Computed properties of CrHfCN (R3m)

CrHfCN was modelled from TiHfCN (R3m; itself made from TiN by substitution) by replacing Ti by Cr.

PBEsol: plane-wave DFT (VASP), gave the structure
SevenNet-l3i5: machine-learned potential, relaxed for itself
MS2: meta-GGA DFT (VASP), at the PBEsol geometry

Computing times, on virtual CPUs of a shared server
Method | k-points | One run
PBEsol (VASP) | 13×13×13 | 5.7 min on 2 CPUs
MS2 (VASP) | 13×13×13 | 25 min on 2 CPUs
SevenNet-l3i5 | n/a | under 1 s on 1 CPU
One run is the wall time to compute the 4-atom cell from scratch, at fixed geometry with those k-points, plus any analysis of its bands, orbitals and charges, which differs between methods.

The density of states is a broadened average over interpolated bands, and can be 20% or more from the value at the Fermi level itself. The formation energy's elemental references include diamond-cubic C. The Fermi velocity is from interpolated bands, which at times puts it 10 to 20% too low. Bulk CrHfCN was computed with parallel spins. At its relaxed geometry under PBEsol, the lower of two antiparallel starts ends about 50 meV per magnetic atom lower, so the moment, gap and stability given are not the ground state's.

Trigonal, R3m (No. 160, hexagonal axes), with a = 3.119 Å, c = 14.562 Å
C 3a (0, 0, 0.2589)
N 3a (0, 0, 0.7462)
Cr 3a (0, 0, 0.9959)
Hf 3a (0, 0, 0.4990)

At 0 K, SevenNet-l3i5 finds it unstable, with imaginary vibration in a supercell of 32 atoms (down to 31i cm⁻¹).

Property | PBEsol | SevenNet-l3i5 | MS2
Formation energy (eV/atom) | −0.840 | −0.707 | n/a
Spin moment per atom (μB) | 0.56 | n/a | 0.65
Volume per atom (Å³) | 10.22 | 10.54 | n/a
Bulk modulus (GPa) | n/a | 235 | n/a
Density of states at E_F (states/eV per atom) | 0.55 | n/a | 0.27
Mean Fermi velocity (10⁵ m/s) | 3.1 | n/a | 4.3

It has no band gap in PBEsol, and the states at the Fermi level are mainly Cr d.